HfZr2Ti3Sn3 (Amm2)

This crystal was built from ZrTiSn (P-62m) by replacing 33.3% of the Zr by Hf in an ordered pattern.

Structure relaxed by r2SCAN in our DFT code. Also run on that structure: the hybrid HSE06 (our DFT code). Relaxed separately: PBEsol (our DFT code) and the machine-learned potential MACE-MPA-0.

Computing times, on virtual CPUs of a shared AMD EPYC server
Method | k-points | One run
r2SCAN (our DFT code) | 5×5×8 | 98 s on 1 CPU
r2SCAN (VASP) | 5×5×8 | not given
PBEsol (our DFT code) | 5×5×8 | 60 s on 1 CPU
MS-B86bl (VASP) | 5×5×8 | not given
r2SCAN+SOC (our DFT code) | 5×5×8 | 2.4 min on 2 CPUs
HSE06 (our DFT code) | 5×5×8 | 2 min on 6 CPUs
MACE-MPA-0 | n/a | under 1 s on 1 CPU
PBEsol+DMFT (w2dynamics) | 8×6×6 | not given
One run is the wall time to compute the 9-atom cell from scratch, at fixed geometry with those k-points, plus any analysis of its bands, orbitals and charges, which differs between methods. DMFT's k-points and times are for primitive cells, which can have fewer atoms, and one run covers its bands and all the iterations of its loop.

HSE06 tends to make a metal's bands too wide and its moments too large, so a GGA is often nearer to measurement. The density of states is a broadened average over interpolated bands, and can be 20% or more from the value at the Fermi level itself.

Formation energy (eV/atom): r2SCAN gives −0.473, PBEsol gives −0.480, MACE-MPA-0 gives −0.401
Volume per atom (Å³): r2SCAN gives 20.72, PBEsol gives 20.17, MACE-MPA-0 gives 20.69
Bulk modulus (GPa): MACE-MPA-0 gives 114
Density of states within 0.4 eV of E_F (states/eV per atom): r2SCAN gives 0.66, HSE06 gives 0.49, PBEsol gives 0.74

It has no band gap in r2SCAN, and the states at the Fermi level are mainly Ti d and Zr d. It has none in HSE06 either. Dynamical mean-field theory (PBEsol+DMFT in w2dynamics; U = 3.7 eV and J = 0.57 eV on Ti d) describes the paramagnet at 600 K. Such results depend on U and J. The paramagnet is a Fermi liquid. It has a mass enhancement of 1.2 and no large unscreened d moment.

At 0 K, MACE-MPA-0 finds no imaginary vibration in a supercell of 18 atoms.

data_HfZr2Ti3Sn3
_symmetry_space_group_name_H-M 'Amm2'
_symmetry_Int_Tables_number 38
_cell_length_a 3.866
_cell_length_b 12.906
_cell_length_c 7.475
_cell_angle_alpha 90
_cell_angle_beta 90
_cell_angle_gamma 90
loop_
_atom_site_label
_atom_site_fract_x
_atom_site_fract_y
_atom_site_fract_z
Ti1 0.5 0 0.7454
Ti2 0.5 0.1273 0.1285
Hf1 0 0 0.4014
Zr1 0 0.2984 0.2981
Sn1 0 0 0.0004
Sn2 0.5 0.166 0.4998